Crystal record: YRuAl2 (Cmcm)

This crystal was modelled from YCoAl2 (Cmcm) by replacing Co by Ru.

How was it computed?
We optimised the atoms and lattice with plane-wave r2SCAN, keeping the symmetry. For comparison we relaxed it with the hybrid HSE06, PBEsol and the machine-learned potential PET-OMat-S.

Computing times, on virtual CPUs of a shared AMD EPYC server
Method | k-points | One run
r2SCAN | 10×10×5 | 73 s on 1 CPU
PBEsol | 10×10×5 | 58 s on 1 CPU
HSE06 | 8×8×4 | 56 s on 4 CPUs
HSE12s | 8×8×4 | 2 min on 4 CPUs
PET-OMat-S | n/a | under 1 s on 1 CPU
One run is the wall time to compute the 8-atom cell from scratch, at fixed geometry with those k-points, plus any analysis of its bands, orbitals and charges, which differs between methods.

HSE06 tends to make a metal's bands too wide and its moments too large, so a GGA is often nearer to measurement. The density of states is a broadened average over interpolated bands, and can be 20% or more from the value at the Fermi level itself.

Where are the atoms?
The crystal is orthorhombic, Cmcm (No. 63), with a = 4.113 Å, b = 10.187 Å, c = 7.216 Å. Its sites are Al 8f (0, 0.6583, 0.056); Ru 4c (0, 0.2128, 1/4); Y 4c (0, 0.0640, 3/4).

What does the calculation predict?
Formation energy (eV/atom): r2SCAN gives −0.631, HSE06 gives −0.686, PBEsol gives −0.564, PET-OMat-S gives −0.581
Volume per atom (Å³): r2SCAN gives 18.90, HSE06 gives 18.81, PBEsol gives 18.41, PET-OMat-S gives 18.94
Bulk modulus (GPa): PBEsol gives 97, PET-OMat-S gives 88
Density of states at E_F (states/eV per atom): r2SCAN gives 0.67, HSE06 gives 0.55, PBEsol gives 0.65
Shear modulus (GPa): PBEsol gives 34, PET-OMat-S gives 32
Debye temperature from elasticity (K): PBEsol gives 316, PET-OMat-S gives 306
Highest phonon at Γ (cm⁻¹): r2SCAN gives 329, HSE06 gives 336, PBEsol gives 323, PET-OMat-S gives 327

It has no band gap in r2SCAN, and the states at the Fermi level are mainly Al p, Ru d and Y d. It has none in HSE06 or HSE12s either.

What is known of its stability?
At 0 K, r2SCAN finds no imaginary vibration at the zone centre.